Relaxed structures: Sc2TeS

Superlattices of Sc2TeS and Sc2TeSe were built with (0001) interfaces. Each has n planes of S and then n of Se, and n was varied. Indices refer to the conventional cell of the ordered crystal (R3m). Each stands free: its atoms and lattice relaxed, so the two kinds of layer share one in-plane lattice. The two pure crystals are given unstrained, in the same structure.

Sc4Te2SeS (R3m), 1 + 1 superlattice, relaxed in PBEsol (VASP):
{"group": "R3m", "cell": {"a": 3.796, "c": 40.539}, "sites": [["S", "3a", 0, 0, 0.1995], ["Sc", "3a", 0, 0, 0.4045], ["Sc", "3a", 0, 0, 0.5008], ["Sc", "3a", 0, 0, 0.9006], ["Sc", "3a", 0, 0, 0.9968], ["Se", "3a", 0, 0, 0.6999], ["Te", "3a", 0, 0, 0.2829], ["Te", "3a", 0, 0, 0.7862]]}

Sc4Te2SeS (R3m), 2 + 2 superlattice, relaxed in r2SCAN (VASP):
{"group": "R3m", "cell": {"a": 3.857, "c": 81.871}, "sites": [["S", "3a", 0, 0, 0.5988], ["S", "3a", 0, 0, 0.8504], ["Sc", "3a", 0, 0, 0.2012], ["Sc", "3a", 0, 0, 0.2495], ["Sc", "3a", 0, 0, 0.4532], ["Sc", "3a", 0, 0, 0.5012], ["Sc", "3a", 0, 0, 0.7015], ["Sc", "3a", 0, 0, 0.7492], ["Sc", "3a", 0, 0, 0.9496], ["Sc", "3a", 0, 0, 0.9976], ["Se", "3a", 0, 0, 0.1006], ["Se", "3a", 0, 0, 0.349], ["Te", "3a", 0, 0, 0.144], ["Te", "3a", 0, 0, 0.3924], ["Te", "3a", 0, 0, 0.6408], ["Te", "3a", 0, 0, 0.8924]]}

Sc4Te2SeS (R3m), 2 + 2 superlattice, relaxed in PBEsol (VASP):
{"group": "R3m", "cell": {"a": 3.796, "c": 81.052}, "sites": [["S", "3a", 0, 0, 0.1494], ["S", "3a", 0, 0, 0.4011], ["Sc", "3a", 0, 0, 0.0025], ["Sc", "3a", 0, 0, 0.0506], ["Sc", "3a", 0, 0, 0.2507], ["Sc", "3a", 0, 0, 0.2986], ["Sc", "3a", 0, 0, 0.4987], ["Sc", "3a", 0, 0, 0.5469], ["Sc", "3a", 0, 0, 0.7505], ["Sc", "3a", 0, 0, 0.7988], ["Se", "3a", 0, 0, 0.6509], ["Se", "3a", 0, 0, 0.8992], ["Te", "3a", 0, 0, 0.1077], ["Te", "3a", 0, 0, 0.3594], ["Te", "3a", 0, 0, 0.6077], ["Te", "3a", 0, 0, 0.8561]]}

Sc2TeSe (R3m), relaxed in r2SCAN (VASP):
{"group": "R3m", "cell": {"a": 3.904, "c": 20.701}, "sites": [["Sc", "3a", 0, 0, 0.8075], ["Sc", "3a", 0, 0, 0.9953], ["Se", "3a", 0, 0, 0.3988], ["Te", "3a", 0, 0, 0.5696]]}

Sc2TeSe (R3m), relaxed in PBEsol (VASP):
{"group": "R3m", "cell": {"a": 3.844, "c": 20.484}, "sites": [["Sc", "3a", 0, 0, 0.0046], ["Sc", "3a", 0, 0, 0.1928], ["Se", "3a", 0, 0, 0.6005], ["Te", "3a", 0, 0, 0.4309]]}
